Relaxed structures: TiRuRhZn

The outermost plane of Rh on both faces of a (110) film of TiRuRhZn was replaced by Co, Ag or Ir. The film has 16 atoms in its cell. They relaxed, at the in-plane lattice that an earlier step gave it.

A (110) film of TiRuRhZn, about 9 Å thick, relaxed in PBEsol:
16
Lattice="5.9081 0 0 0 4.3026 0 0 0 19.4538" pbc="T T F"
Zn 3.001 2.151 6.381
Ti 0.015 2.151 6.548
Rh 1.557 0 6.64
Ru 4.482 0 6.606
Ti 0.012 0 8.63
Rh 1.538 2.151 8.629
Ru 4.5 2.151 8.64
Zn 3.011 0 8.7
Rh 1.538 0 10.825
Ru 4.5 0 10.814
Ti 0.012 2.151 10.824
Zn 3.011 2.151 10.754
Rh 1.557 2.151 12.813
Ru 4.482 2.151 12.848
Ti 0.015 0 12.905
Zn 3.001 0 13.073

A (110) film of TiRuRhZn, about 9 Å thick, relaxed in r2SCAN:
16
Lattice="5.9081 0 0 0 4.3026 0 0 0 19.4538" pbc="T T F"
Zn 2.998 2.151 6.362
Ti 0.015 2.151 6.524
Rh 1.558 0 6.608
Ru 4.475 0 6.568
Ti 0.013 0 8.62
Rh 1.543 2.151 8.627
Ru 4.5 2.151 8.635
Zn 3.014 0 8.684
Rh 1.543 0 10.827
Ru 4.5 0 10.818
Ti 0.013 2.151 10.833
Zn 3.014 2.151 10.769
Rh 1.558 2.151 12.845
Ti 0.015 0 12.93
Ru 4.475 2.151 12.886
Zn 2.998 0 13.091

A (110) film of TiRuRhZn, about 9 Å thick, with Co for the outermost Rh, relaxed in PBEsol:
16
Lattice="5.9081 0 0 0 4.3026 0 0 0 19.6923" pbc="T T F"
Zn 2.959 2.151 6.556
Ru 4.505 0 6.734
Ti 0.041 2.151 6.693
Co 1.504 0 6.883
Ti 0.031 0 8.745
Zn 3.012 0 8.797
Rh 1.555 2.151 8.753
Ru 4.509 2.151 8.762
Rh 1.555 0 10.94
Ru 4.509 0 10.93
Ti 0.031 2.151 10.948
Zn 3.012 2.151 10.896
Co 1.504 2.151 12.809
Ti 0.041 0 13
Ru 4.505 2.151 12.958
Zn 2.959 0 13.136

A (110) film of TiRuRhZn, about 9 Å thick, with Co for the outermost Rh, relaxed in r2SCAN:
16
Lattice="5.9081 0 0 0 4.3026 0 0 0 19.6923" pbc="T T F"
Zn 2.954 2.151 6.539
Ru 4.494 0 6.697
Ti 0.044 2.151 6.666
Co 1.524 0 6.852
Ti 0.026 0 8.733
Zn 3.013 0 8.785
Rh 1.553 2.151 8.75
Ru 4.507 2.151 8.758
Rh 1.553 0 10.942
Ru 4.507 0 10.934
Zn 3.013 2.151 10.908
Ti 0.026 2.151 10.959
Co 1.524 2.151 12.841
Ti 0.044 0 13.026
Ru 4.494 2.151 12.996
Zn 2.954 0 13.154

A (110) film of TiRuRhZn, about 9 Å thick, with Ag for the outermost Rh, relaxed in PBEsol:
16
Lattice="5.9081 0 0 0 4.3026 0 0 0 19.6923" pbc="T T F"
Zn 3.087 2.151 6.389
Ag 1.652 0 6.55
Ti 5.805 2.151 6.625
Ru 4.519 0 6.78
Rh 1.516 2.151 8.636
Ru 4.485 2.151 8.747
Ti 5.903 0 8.802
Zn 2.964 0 8.861
Zn 2.964 2.151 10.831
Ru 4.485 0 10.945
Ti 5.903 2.151 10.891
Rh 1.516 0 11.056
Ru 4.519 2.151 12.912
Ti 5.805 0 13.067
Ag 1.652 2.151 13.142
Zn 3.087 0 13.304

A (110) film of TiRuRhZn, about 9 Å thick, with Ag for the outermost Rh, relaxed in r2SCAN:
16
Lattice="5.9081 0 0 0 4.3026 0 0 0 19.6923" pbc="T T F"
Zn 3.088 2.151 6.361
Ag 1.65 0 6.504
Ti 5.811 2.151 6.599
Ru 4.515 0 6.739
Rh 1.517 2.151 8.625
Ru 4.483 2.151 8.741
Zn 2.968 0 8.85
Ti 5.9 0 8.79
Zn 2.968 2.151 10.842
Ti 5.9 2.151 10.902
Ru 4.483 0 10.951
Rh 1.517 0 11.067
Ru 4.515 2.151 12.953
Ti 5.811 0 13.093
Ag 1.65 2.151 13.188
Zn 3.088 0 13.331

A (110) film of TiRuRhZn, about 9 Å thick, with Ir for the outermost Rh, relaxed in PBEsol:
16
Lattice="5.9081 0 0 0 4.3026 0 0 0 19.6923" pbc="T T F"
Zn 2.987 2.151 6.443
Ti 0.046 2.151 6.631
Ru 4.45 0 6.716
Ir 1.564 0 6.781
Ti 0 0 8.748
Ru 4.506 2.151 8.731
Zn 3.028 0 8.843
Rh 1.535 2.151 8.759
Zn 3.028 2.151 10.849
Rh 1.535 0 10.934
Ti 0 2.151 10.944
Ru 4.506 0 10.961
Ir 1.564 2.151 12.911
Ru 4.45 2.151 12.976
Ti 0.046 0 13.062
Zn 2.987 0 13.249

A (110) film of TiRuRhZn, about 9 Å thick, with Ir for the outermost Rh, relaxed in r2SCAN:
16
Lattice="5.9081 0 0 0 4.3026 0 0 0 19.6923" pbc="T T F"
Zn 2.985 2.151 6.423
Ti 0.043 2.151 6.61
Ru 4.445 0 6.675
Ir 1.56 0 6.751
Ti 0.004 0 8.737
Ru 4.505 2.151 8.733
Zn 3.032 0 8.823
Rh 1.541 2.151 8.762
Rh 1.541 0 10.931
Zn 3.032 2.151 10.87
Ru 4.505 0 10.96
Ti 0.004 2.151 10.956
Ir 1.56 2.151 12.942
Ru 4.445 2.151 13.017
Ti 0.043 0 13.083
Zn 2.985 0 13.269
